Relaxed structures: MoNi7

One point defect at a time was put into MoNi7: Ni vacancy (site 1 of 3); Mo-on-Ni antisite (site 3 of 3). The perfect cell has 24 atoms. Its lattice was held, and the atoms relaxed.

MoNi7 (P-6m2), relaxed in r2SCAN+SOC:
{"group": "P-6m2", "cell": {"a": 5.001, "c": 4.064}, "sites": [["Mo", "1a", 0, 0, 0], ["Ni", "1d", "1/3", "2/3", 0.5], ["Ni", "3j", 0.0022, 0.5011, 0], ["Ni", "3k", 0.3387, 0.1693, 0.5]]}

A neutral Ni vacancy (site 1 of 3) in MoNi7 (P-6m2), 24-atom cell, relaxed in r2SCAN:
{"group": "R32", "cell": {"a": 8.662, "c": 12.197}, "sites": [["Mo", "9e", 0, 0.666, 0.5], ["Ni", "6c", 0, 0, 0.3321], ["Ni", "9d", 0, 0.4963, 0], ["Ni", "9e", 0, 0.1659, 0.5], ["Ni", "18f", 0.0003, 0.1649, 0.8354], ["Ni", "18f", 0.0014, 0.4979, 0.6666]]}

A neutral Ni vacancy (site 1 of 3) in MoNi7 (P-6m2), 24-atom cell, relaxed in PBEsol:
{"group": "R32", "cell": {"a": 8.64, "c": 12.161}, "sites": [["Mo", "9d", 0, 0.6661, 0], ["Ni", "6c", 0, 0, 0.1678], ["Ni", "9d", 0, 0.166, 0], ["Ni", "9e", 0, 0.4964, 0.5], ["Ni", "18f", 0.0003, 0.1648, 0.3355], ["Ni", "18f", 0.0014, 0.4982, 0.1666]]}

A neutral Ni vacancy (site 1 of 3) in MoNi7 (P-6m2), 24-atom cell, relaxed in r2SCAN+SOC:
{"group": "R32", "cell": {"a": 8.662, "c": 12.191}, "sites": [["Mo", "9e", 0, 0.6659, 0.5], ["Ni", "6c", 0, 0, 0.3321], ["Ni", "9d", 0, 0.4962, 0], ["Ni", "9e", 0, 0.1657, 0.5], ["Ni", "18f", 0.0004, 0.1648, 0.8354], ["Ni", "18f", 0.0014, 0.498, 0.6666]]}

A neutral Mo-on-Ni antisite (site 3 of 3) in MoNi7 (P-6m2), 24-atom cell, relaxed in r2SCAN:
24
Lattice="2.5004 -4.3308 -4.0655 -5.0008 0 -4.0655 2.5004 4.3308 -4.0655" pbc="T T T"
Ni 1.216 0.748 -10.147
Ni 1.246 -2.141 -8.159
Ni -1.26 -2.176 -8.141
Ni -2.472 -0.009 -8.132
Mo -0.004 0.002 -8.131
Ni 2.477 -0.009 -8.103
Ni -1.228 2.145 -8.13
Mo -2.465 4.296 -8.116
Mo 1.182 -3.569 -6.098
Ni -2.499 -1.444 -6.098
Ni -0.04 -1.427 -6.115
Ni 2.491 -1.449 -6.092
Ni -3.691 0.727 -6.108
Ni -1.274 0.744 -6.101
Ni 1.276 0.742 -6.106
Ni 3.719 0.731 -6.095
Ni 2.526 2.833 -6.089
Ni -2.505 2.855 -6.091
Ni 0 2.898 -6.105
Ni -1.246 -2.152 -4.056
Ni -2.5 -0.017 -4.098
Mo 0.048 -0.013 -4.08
Ni 1.237 2.173 -4.066
Ni 1.265 -2.157 -4.033

A neutral Mo-on-Ni antisite (site 3 of 3) in MoNi7 (P-6m2), 24-atom cell, relaxed in PBEsol:
24
Lattice="2.4941 -4.3199 -4.0536 -4.9882 0 -4.0536 2.4941 4.3199 -4.0536" pbc="T T T"
Ni 1.214 0.744 -10.118
Ni -1.255 -2.169 -8.117
Ni 1.245 -2.138 -8.132
Ni -2.468 -0.008 -8.108
Mo -0.004 0.002 -8.107
Ni 2.474 -0.009 -8.082
Ni -1.227 2.142 -8.107
Mo -2.46 4.287 -8.09
Mo 1.179 -3.56 -6.08
Ni -2.492 -1.441 -6.08
Ni -0.037 -1.423 -6.096
Ni 2.485 -1.445 -6.074
Ni -3.688 0.723 -6.088
Ni -1.27 0.741 -6.085
Ni 1.272 0.74 -6.089
Ni 3.711 0.729 -6.076
Ni -2.499 2.849 -6.072
Ni 2.518 2.832 -6.073
Ni 0 2.891 -6.086
Ni -2.491 -0.017 -4.084
Mo 0.046 -0.013 -4.07
Ni 1.236 2.167 -4.054
Ni 1.263 -2.154 -4.024
Ni -1.243 -2.149 -4.044

A neutral Mo-on-Ni antisite (site 3 of 3) in MoNi7 (P-6m2), 24-atom cell, relaxed in r2SCAN+SOC:
24
Lattice="2.5005 -4.331 -4.0636 -5.0011 0 -4.0636 2.5005 4.331 -4.0636" pbc="T T T"
Ni 1.215 0.747 -10.141
Ni 1.249 -2.142 -8.156
Ni -1.26 -2.177 -8.135
Ni -2.471 -0.01 -8.128
Mo -0.005 0.003 -8.127
Ni 2.479 -0.01 -8.098
Ni -1.227 2.145 -8.126
Mo -2.464 4.296 -8.11
Mo 1.178 -3.568 -6.095
Ni 2.49 -1.45 -6.088
Ni -2.499 -1.444 -6.095
Ni -0.04 -1.426 -6.113
Ni -3.694 0.725 -6.104
Ni -1.276 0.744 -6.1
Ni 1.275 0.743 -6.105
Ni 3.718 0.733 -6.091
Ni 2.526 2.837 -6.087
Ni -2.507 2.855 -6.086
Ni 0 2.9 -6.102
Ni -1.245 -2.152 -4.056
Ni -2.498 -0.017 -4.097
Mo 0.049 -0.014 -4.081
Ni 1.238 2.173 -4.064
Ni 1.266 -2.159 -4.031
